Relaxed structures: Ag6InSn

One point defect at a time was put into Ag6InSn: Ag vacancy (next to 8 Ag and 4 In); In-on-Ag antisite (next to 8 Ag and 4 In); Sn interstitial. The perfect cell has 32 atoms. Its lattice was held, and the atoms relaxed.

A neutral Ag vacancy (next to 8 Ag and 4 In) in Ag6InSn (P4/mmm), 32-atom cell, relaxed in PBE (VASP):
{"group": "I4/mmm", "cell": {"a": 8.581, "c": 16.711}, "sites": [["Ag", "2a", 0, 0, 0], ["Ag", "4c", 0, 0.5, 0], ["Ag", "4d", 0, 0.5, 0.25], ["Ag", "4e", 0, 0, 0.2523], ["Ag", "16n", 0, 0.2478, 0.3779], ["Ag", "16n", 0, 0.2494, 0.1241], ["In", "8h", 0.2467, 0.2467, 0.5], ["Sn", "8f", 0.25, 0.25, 0.25]]}

A neutral In-on-Ag antisite (next to 8 Ag and 4 In) in Ag6InSn (P4/mmm), 32-atom cell, relaxed in PBE (VASP):
{"group": "I4/mmm", "cell": {"a": 8.581, "c": 16.711}, "sites": [["Ag", "2a", 0, 0, 0], ["Ag", "4c", 0, 0.5, 0], ["Ag", "4d", 0, 0.5, 0.25], ["Ag", "4e", 0, 0, 0.2502], ["Ag", "16n", 0, 0.2505, 0.1252], ["Ag", "16n", 0, 0.2524, 0.3761], ["In", "2b", 0, 0, 0.5], ["In", "8h", 0.2423, 0.2423, 0], ["Sn", "8f", 0.25, 0.25, 0.25]]}

A neutral Sn interstitial in Ag6InSn (P4/mmm), 32-atom cell, relaxed in PBE (VASP):
33
Lattice="0 8.581 0 -8.581 0 0 4.2905 4.2905 8.3553" pbc="T T T"
In -4.314 0.053 0.021
In -4.314 4.24 0.021
Ag -2.097 4.462 2.027
Ag -4.102 6.437 2.025
Ag -0.144 6.437 2.029
Ag -2.097 8.412 2.027
Sn -6.313 2.146 2.11
Ag -3.608 2.146 2.054
Ag -0.481 2.146 2.057
Ag -6.431 4.869 2.055
Ag -6.431 8.005 2.055
Sn -4.302 4.254 4.098
Sn 0.036 4.281 4.135
Sn -4.302 8.62 4.098
Sn 0.036 8.593 4.135
Ag -2.124 6.437 4.258
Ag 2.135 6.437 4.352
Ag -2.083 10.727 4.355
Ag 2.103 10.727 4.73
Ag -2.129 4.249 6.196
Ag -4.325 6.437 6.153
Ag 0.049 6.437 6.235
Ag -2.129 8.624 6.196
Ag 2.155 4.347 6.334
Ag 2.155 8.527 6.334
Ag -4.228 10.727 6.292
Ag -0.046 10.727 6.378
Ag -2.189 6.437 7.843
Ag 2.211 6.437 8.146
Ag -2.156 10.727 8.149
Ag 2.169 10.727 8.211
In -4.24 4.315 8.339
In -4.24 8.558 8.339
